Computed properties of KCdSbCl6 (P312)

The starting structure is a calculated one from the Alexandria database (agm005088869).

Method
We optimised the atoms and lattice with plane-wave r2SCAN in our DFT code, keeping the symmetry. For comparison we relaxed it with the hybrid HSE06 (our DFT code), PBEsol (our DFT code) and the hybrid HISS+SOC (our DFT code).

Computing times, on virtual CPUs of a shared AMD EPYC server
Method | k-points | One run
r2SCAN (our DFT code) | 4×4×4 | 46 s on 1 CPU
PBEsol (our DFT code) | 4×4×4 | 28 s on 1 CPU
SCAN (GPAW) | 4×4×4 | not given
HSE06 (our DFT code) | 3×3×3 | 97 s on 1 CPU
HISS+SOC (our DFT code) | 3×3×3 | 3.4 min on 6 CPUs
One run is the wall time to compute the 9-atom cell from scratch, at fixed geometry with those k-points, plus any analysis of its bands, orbitals and charges, which differs between methods. Semilocal runs correct the energies, forces and stresses of HSE06 (our DFT code) and HISS+SOC (our DFT code) for a coarse k-mesh, and a single run's time leaves them out.

HISS is a doubly range-separated hybrid on PBE, with exact exchange only at middle range. The HSE06 k-mesh is coarse, which can put its gap about 0.05 eV off.

Properties
Band gap (eV): r2SCAN gives 3.75, HSE06 gives 4.28, PBEsol gives 3.37, HISS+SOC gives 4.39
Formation energy (eV/atom): r2SCAN gives −1.414, HSE06 gives −1.293, PBEsol gives −1.255
Volume per atom (Å³): r2SCAN gives 30.96, HSE06 gives 31.83, PBEsol gives 30.54, HISS+SOC gives 31.37
Mean static permittivity: r2SCAN gives 12.3, PBEsol gives 11.0
Bulk modulus (GPa): HSE06 gives 14, PBEsol gives 15
Harmonic-mean electron mass (m_e): HSE06 gives 1.068

In r2SCAN the gap is nearly direct; the valence edge is mainly Cl p and Sb s; the conduction edge is mainly Sb p and Cl p.

Stability
At 0 K, r2SCAN finds no imaginary vibration at the zone centre, though local-orbital PBEsol in the program SIESTA finds a vibration that is very soft or unstable.

Structure
The crystal is trigonal (P312). Its primitive cell in extended XYZ format, in Å:
9
Lattice="-3.4419 5.9616 0 -3.4419 -5.9616 0 0 0 6.7894" pbc="T T T"
Cl -1.283 -2.182 1.883
Cl -4.353 -0.02 1.883
Cl -4.69 -3.76 1.883
Cl -5.601 -2.182 4.906
Cl -2.531 -0.02 4.906
Cl -2.194 -3.76 4.906
K 0 0 0
Cd -3.442 -1.987 3.395
Sb -3.442 1.987 3.395

K has 6 Cl at 3.16 Å; Cd has 6 Cl at 2.64 Å; Sb has 6 Cl at 2.67 Å.